Relaxed structures: Hf2SnSiO8

In Hf2SnSiO8, a fraction x of the Sn atoms was replaced by Ge. Every composition used one cell of 24 atoms with 2 of these sites, and the atoms and the lattice relaxed.

Hf4SnGeSi2O16 (P-4m2), relaxed in PBE (VASP):
{"group": "P-4m2", "cell": {"a": 6.706, "c": 6.3}, "sites": [["Ge", "1d", 0, 0, 0.5], ["Hf", "1a", 0, 0, 0], ["Hf", "1c", 0.5, 0.5, 0.5], ["Hf", "2g", 0, 0.5, 0.2764], ["O", "4j", 0, 0.1881, 0.3056], ["O", "4j", 0, 0.3155, 0.9348], ["O", "4k", 0.1814, 0.5, 0.5831], ["O", "4k", 0.3031, 0.5, 0.2226], ["Si", "2g", 0, 0.5, 0.7619], ["Sn", "1b", 0.5, 0.5, 0]]}
